Crystal record: BiGaS3 (R3c)

BiGaS3 was modelled from BiInS3 (R3c; itself made from In2O3 by substitution) by replacing In by Ga.

Method
Our DFT code relaxed the cell in PBEsol, with our DFT code's soft PAW datasets, plane waves to 420 eV, Gaussian smearing of 0.02 eV. That geometry also served for the hybrid PBE0@PBE (GPAW). A copy was also relaxed with the machine-learned potential PET-OMAD-S.

Computing times, on virtual CPUs of a shared Intel Xeon (Granite Rapids) server
Method | k-points | One run
PBEsol (our DFT code) | 5×5×5 | 88 s on 1 CPU
r2SCAN (our DFT code) | 5×5×5 | 49 s on 1 CPU
PBE0@PBE (GPAW) | 3×3×3 | not given
PET-OMAD-S | n/a | under 1 s on 1 CPU
One run is the wall time to compute the 10-atom cell from scratch, at fixed geometry with those k-points, plus any analysis of its bands, orbitals and charges, which differs between methods.

A machine-learned potential finds that this structure, once disturbed, distorts and gains at least 31 meV per atom. The PBE0@PBE k-mesh misses a band edge, which was reached by a step of 0.16 eV along the PBEsol bands. Spin-orbit coupling is left out of the properties listed below, though the crystal holds Bi. The formation energy's elemental references include the S8 molecule. In PBEsol, the valence edge lies off the points of symmetry and was only roughly located, which at times puts the hole mass 10% or more off.

Structure
data_BiGaS3
_symmetry_space_group_name_H-M 'R3c'
_symmetry_Int_Tables_number 161
_cell_length_a 6.691
_cell_length_b 6.691
_cell_length_c 16.911
_cell_angle_alpha 90
_cell_angle_beta 90
_cell_angle_gamma 120
loop_
_atom_site_label
_atom_site_fract_x
_atom_site_fract_y
_atom_site_fract_z
S1 0.3505 0.0815 0.0814
Ga1 0 0 0.1445
Bi1 0 0 0.3615

Ga has 6 S at 2.38 to 2.61 Å; Bi has 6 S at 2.73 to 2.86 Å.

Properties
Property | PBEsol | PBE0@PBE | PET-OMAD-S
Band gap (eV) | 0.87 | 1.87 | n/a
Formation energy (eV/atom) | −0.442 | n/a | −0.433
Volume per atom (Å³) | 21.85 | n/a | 21.86
Harmonic-mean hole mass (m_e) | 0.52 | n/a | n/a
Highest TO phonon at Γ (cm⁻¹) | 315 | n/a | 318

In PBEsol the gap is indirect; the valence edge is mainly S p; the conduction edge is mainly S p and Ga s.

Stability
At 0 K, PBEsol finds it unstable against strain.